Crystal record: Mn2Bi3O7 (Cmc21)

The starting structure is Materials Project mp-1190266.

VASP relaxed the atoms and the lattice in PBE+U, with PBE PAW potentials (O, Mn_pv, Bi), a 520 eV cutoff, Gaussian smearing of 0.05 eV, U = 3.9 eV on Mn d and 4×4×4 k-points along the computed cell's own vectors. r2SCAN was run once at that geometry, with no U, from the same starting spins. The spins are collinear and spin–orbit coupling is left out, so no moment has an orbital part. An atom's moment is the part within a sphere round it, so the atoms' moments needn't add up to the cell's. In a test, such moments on V to Ni lay typically 0.2 to 0.4 μB from measured ordered moments. In a test, a search of spin orders like the one below ended with antiparallel spins for three in four known antiferromagnets, and with parallel ones for seven in eight ferromagnets.

Computing times, on virtual CPUs of a shared server
Method | k-points | Work | Runs | Total CPU time
PBE+U (VASP) | 4×4×4 | 1 cell of 24 atoms, relaxed | 6 | 4.9 h
r2SCAN (VASP) | 4×4×4 | 1 cell of 24 atoms, fixed geometry | 1 | 1.9 h
A total includes any relaxation, mostly from another method's geometry, and further runs for band edges, spin states, other properties or references, whose cells and meshes can differ.

In a metal, r2SCAN tends to overstate moments. The PBE+U formation energy is against the pure elements, each relaxed by the same method but with no U on Mn. It includes the fitted corrections of Wang et al. (2021) that the Materials Project uses: −0.687 eV for each O and −1.668 eV for each Mn. In a test on known compounds, such values lay typically 0.05 eV per atom from measured enthalpies, and over 0.18 in one case of ten. It doesn't show whether the crystal is stable against other compounds.

The crystal is orthorhombic, Cmc21 (No. 36), with a = 20.437 Å, b = 5.851 Å, c = 5.833 Å. These and the sites are of the conventional cell, and the computed one has 24 atoms.

Element | Site | Position | Spin moment in PBE+U (μB) | Spin moment in r2SCAN (μB)
O | 4a | 0, 0.2312, 0.4639 | 0.00 | 0.04
O | 8b | 0.2860, 0.3470, 0.0658 | 0.02 | 0.03
O | 8b | 0.1275, 0.4856, 0.2367 | −0.03 | 0.03
O | 8b | 0.0921, 0.0013, 0.7318 | −0.04 | 0.00
Mn | 8b | 0.1058, 0.2650, 0.4931 | 4.34 | 4.20
Bi | 4a | 0, 0.1494, 0.0838 | 0.03 | 0.03
Bi | 8b | 0.3145, 0.2694, 0.4638 | 0.02 | 0.02

Net spin moment of the 24-atom cell: PBE+U gives 18.00 μB, r2SCAN gives 18.00 μB
Formation energy: PBE+U gives −1.724 eV/atom
Volume: PBE+U gives 14.53 Å³ per atom

In PBE+U the state given has parallel spins, and no gap or one of under 0.1 eV. Its spins started with sizes of 5 μB on Mn. The crystal was first relaxed from a start with parallel spins, and two other patterns of signs were then tried at that geometry. The first state is the one given. The nearest other had antiparallel spins that cancel, and lay 26 meV per atom of Mn above it. An order that wasn't tried may lie lower. The relaxation kept the symmetry of the atoms and their starting spins. Any distortions of under 0.02 Å were then averaged out.